Relaxed structures: LaAg2

In LaAg2, every Ag atom was replaced by Ni, Ga or Au. Each began in the structure of LaAg2, and the atoms and the lattice relaxed within its symmetry.

LaAg2 (P6/mmm), relaxed in PBEsol (GPAW):
{"group": "P6/mmm", "cell": {"a": 4.776, "c": 3.555}, "sites": [["Ag", "2d", "1/3", "2/3", 0.5], ["La", "1a", 0, 0, 0]]}

LaAg2 (P6/mmm), relaxed in AM05 (VASP):
{"group": "P6/mmm", "cell": {"a": 4.785, "c": 3.547}, "sites": [["Ag", "2d", "1/3", "2/3", 0.5], ["La", "1a", 0, 0, 0]]}

LaAg2 (P6/mmm), relaxed in r2SCAN (GPAW):
{"group": "P6/mmm", "cell": {"a": 4.809, "c": 3.7}, "sites": [["Ag", "2d", "1/3", "2/3", 0.5], ["La", "1a", 0, 0, 0]]}

LaAg2 (P6/mmm), relaxed in rev-vdW-DF2 (CP2K):
{"group": "P6/mmm", "cell": {"a": 4.87, "c": 3.604}, "sites": [["Ag", "2d", "1/3", "2/3", 0.5], ["La", "1a", 0, 0, 0]]}

LaNi2 (P6/mmm), relaxed in PBEsol (GPAW):
{"group": "P6/mmm", "cell": {"a": 4.019, "c": 3.962}, "sites": [["La", "1a", 0, 0, 0], ["Ni", "2d", "1/3", "2/3", 0.5]]}

LaGa2 (P6/mmm), relaxed in rev-vdW-DF2 (CP2K):
{"group": "P6/mmm", "cell": {"a": 4.322, "c": 4.431}, "sites": [["Ga", "2d", "1/3", "2/3", 0.5], ["La", "1a", 0, 0, 0]]}

LaAu2 (P6/mmm), relaxed in PBEsol (GPAW) (doubtful):
{"group": "P6/mmm", "cell": {"a": 4.753, "c": 3.574}, "sites": [["Au", "2d", "1/3", "2/3", 0.5], ["La", "1a", 0, 0, 0]]}

LaAu2 (P6/mmm), relaxed in AM05 (VASP):
{"group": "P6/mmm", "cell": {"a": 4.73, "c": 3.579}, "sites": [["Au", "2d", "1/3", "2/3", 0.5], ["La", "1a", 0, 0, 0]]}

LaAu2 (P6/mmm), relaxed in r2SCAN (GPAW):
{"group": "P6/mmm", "cell": {"a": 4.782, "c": 3.699}, "sites": [["Au", "2d", "1/3", "2/3", 0.5], ["La", "1a", 0, 0, 0]]}

LaNi2 (P6/mmm), held on the lattice of LaAg2, spin-polarized, relaxed in PBEsol (GPAW):
{"group": "P6/mmm", "cell": {"a": 4.776, "c": 3.555}, "sites": [["La", "1a", 0, 0, 0], ["Ni", "2d", "1/3", "2/3", 0.5]]}
